Relaxed structures: Be2Ge2PAs3

In Be2Ge2PAs3, a fraction x of the As atoms was replaced by Sb. Every composition used one cell of 8 atoms with 3 of these sites, and the atoms and the lattice relaxed.

Be2Ge2PAs3 (C2), relaxed in PBEsol (VASP):
{"group": "C2", "cell": {"a": 11.959, "b": 5.333, "c": 5.324, "beta": 116.39}, "sites": [["As", "2a", 0, 0.7721, 0], ["As", "4c", 0.2499, 0.7424, 0.7835], ["Be", "4c", 0.1213, 0, 0.8623], ["Ge", "4c", 0.1235, 0.4855, 0.3794], ["P", "2b", 0, 0.216, 0.5]]}

Be2Ge2PAs3 (C2), relaxed in LDA (GPAW):
{"group": "C2", "cell": {"a": 11.869, "b": 5.291, "c": 5.284, "beta": 116.4}, "sites": [["As", "2a", 0, 0.7729, 0], ["As", "4c", 0.2499, 0.7424, 0.7841], ["Be", "4c", 0.1215, 0.9997, 0.8628], ["Ge", "4c", 0.1236, 0.486, 0.379], ["P", "2b", 0, 0.2149, 0.5]]}

Be2Ge2PAs3 (C2), relaxed in GAM (VASP):
{"group": "C2", "cell": {"a": 12.165, "b": 5.433, "c": 5.422, "beta": 116.33}, "sites": [["As", "2a", 0, 0.7686, 0], ["As", "4c", 0.2498, 0.7413, 0.7809], ["Be", "4c", 0.1203, 0.002, 0.8581], ["Ge", "4c", 0.1233, 0.4839, 0.3799], ["P", "2b", 0, 0.221, 0.5]]}

Be2Ge2PAs3 (C2), relaxed in r2SCAN+rVV10 (VASP):
{"group": "C2", "cell": {"a": 11.971, "b": 5.342, "c": 5.335, "beta": 116.45}, "sites": [["As", "2a", 0, 0.7697, 0], ["As", "4c", 0.2499, 0.7423, 0.7807], ["Be", "4c", 0.1215, 0.9998, 0.8627], ["Ge", "4c", 0.1236, 0.4859, 0.379], ["P", "2b", 0, 0.2183, 0.5]]}

Be2Ge2PAs3 (C2), relaxed in PBE0 (VASP):
{"group": "C2", "cell": {"a": 11.959, "b": 5.337, "c": 5.331, "beta": 116.43}, "sites": [["As", "2a", 0, 0.7695, 0], ["As", "4c", 0.2499, 0.7424, 0.7803], ["Be", "4c", 0.1217, 0.9996, 0.8632], ["Ge", "4c", 0.1235, 0.4859, 0.3791], ["P", "2b", 0, 0.2186, 0.5]]}

Be2Ge2PAs3 (C2), relaxed in HSE06 (VASP):
{"group": "C2", "cell": {"a": 11.959, "b": 5.338, "c": 5.332, "beta": 116.44}, "sites": [["As", "2a", 0, 0.7698, 0], ["As", "4c", 0.2499, 0.7424, 0.7805], ["Be", "4c", 0.1217, 0.9997, 0.8632], ["Ge", "4c", 0.1235, 0.4859, 0.3791], ["P", "2b", 0, 0.2183, 0.5]]}

Be2Ge2PSbAs2 (C2), relaxed in PBEsol (VASP):
{"group": "C2", "cell": {"a": 12.171, "b": 5.454, "c": 5.443, "beta": 116.44}, "sites": [["As", "4c", 0.2493, 0.7423, 0.7801], ["Be", "4c", 0.1274, 0.0138, 0.8532], ["Ge", "4c", 0.1266, 0.4718, 0.3935], ["P", "2b", 0, 0.2124, 0.5], ["Sb", "2a", 0, 0.7758, 0]]}

Be2Ge2PSbAs2 (C2), relaxed in LDA (GPAW):
{"group": "C2", "cell": {"a": 12.073, "b": 5.407, "c": 5.396, "beta": 116.45}, "sites": [["As", "4c", 0.2493, 0.7426, 0.7808], ["Be", "4c", 0.1272, 0.013, 0.8542], ["Ge", "4c", 0.1266, 0.4727, 0.3928], ["P", "2b", 0, 0.2115, 0.5], ["Sb", "2a", 0, 0.776, 0]]}

Be2Ge2PSbAs2 (C2), relaxed in GAM (VASP):
{"group": "C2", "cell": {"a": 12.381, "b": 5.559, "c": 5.549, "beta": 116.27}, "sites": [["As", "4c", 0.2493, 0.7404, 0.7784], ["Be", "4c", 0.1254, 0.0145, 0.849], ["Ge", "4c", 0.1261, 0.4713, 0.3929], ["P", "2b", 0, 0.2179, 0.5], ["Sb", "2a", 0, 0.7737, 0]]}

Be2Ge2PSbAs2 (C2), relaxed in r2SCAN+rVV10 (VASP):
{"group": "C2", "cell": {"a": 12.195, "b": 5.466, "c": 5.457, "beta": 116.5}, "sites": [["As", "4c", 0.2494, 0.7422, 0.7775], ["Be", "4c", 0.1274, 0.0134, 0.8533], ["Ge", "4c", 0.1267, 0.4722, 0.3933], ["P", "2b", 0, 0.2148, 0.5], ["Sb", "2a", 0, 0.7736, 0]]}

Be2Ge2PSbAs2 (C2), relaxed in PBE0 (VASP):
{"group": "C2", "cell": {"a": 12.176, "b": 5.459, "c": 5.451, "beta": 116.47}, "sites": [["As", "4c", 0.2495, 0.7421, 0.7772], ["Be", "4c", 0.1273, 0.0128, 0.8539], ["Ge", "4c", 0.1266, 0.4726, 0.3931], ["P", "2b", 0, 0.2155, 0.5], ["Sb", "2a", 0, 0.7737, 0]]}

Be2Ge2PSbAs2 (C2), relaxed in HSE06 (VASP):
{"group": "C2", "cell": {"a": 12.179, "b": 5.46, "c": 5.452, "beta": 116.48}, "sites": [["As", "4c", 0.2494, 0.7421, 0.7775], ["Be", "4c", 0.1273, 0.0128, 0.8539], ["Ge", "4c", 0.1266, 0.4725, 0.3931], ["P", "2b", 0, 0.2151, 0.5], ["Sb", "2a", 0, 0.774, 0]]}

Be2Ge2PSb2As (P1), relaxed in PBEsol (VASP):
8
Lattice="6.2045 -2.7855 -0.0163 6.2027 2.7815 -0.0184 -2.4648 -0.001 4.9805" pbc="T T T"
Sb 6.209 1.513 -0.015
Be 10.56 0.165 0.662
Sb 2.578 1.352 1.068
Ge 6.735 -0.102 1.999
P 4.966 -1.592 2.471
Ge 3.138 -0.228 3.088
As 7.363 1.349 3.878
Be -0.548 -0.005 4.142

Be2Ge2PSb2As (P1), relaxed in HSE06 (VASP):
8
Lattice="6.2111 -2.7903 -0.0202 6.2088 2.7851 -0.0219 -2.4703 -0.0005 4.9896" pbc="T T T"
Sb 6.214 1.506 -0.019
Be 10.568 0.158 0.656
Sb 2.572 1.352 1.08
Ge 6.742 -0.1 1.993
P 4.97 -1.58 2.474
Ge 3.139 -0.223 3.092
As 7.378 1.348 3.864
Be -0.551 -0.008 4.155

Be2Ge2PSb3 (C2), relaxed in PBEsol (VASP):
{"group": "C2", "cell": {"a": 12.683, "b": 5.678, "c": 5.666, "beta": 116.4}, "sites": [["Be", "4c", 0.1149, 0.0159, 0.8402], ["Ge", "4c", 0.1201, 0.4699, 0.3896], ["P", "2b", 0, 0.2167, 0.5], ["Sb", "2a", 0, 0.768, 0], ["Sb", "4c", 0.2492, 0.7438, 0.7874]]}

Be2Ge2PSb3 (C2), relaxed in HSE06 (VASP):
{"group": "C2", "cell": {"a": 12.702, "b": 5.688, "c": 5.678, "beta": 116.46}, "sites": [["Be", "4c", 0.1155, 0.015, 0.841], ["Ge", "4c", 0.1198, 0.4705, 0.3886], ["P", "2b", 0, 0.2191, 0.5], ["Sb", "2a", 0, 0.7671, 0], ["Sb", "4c", 0.2494, 0.7434, 0.7843]]}
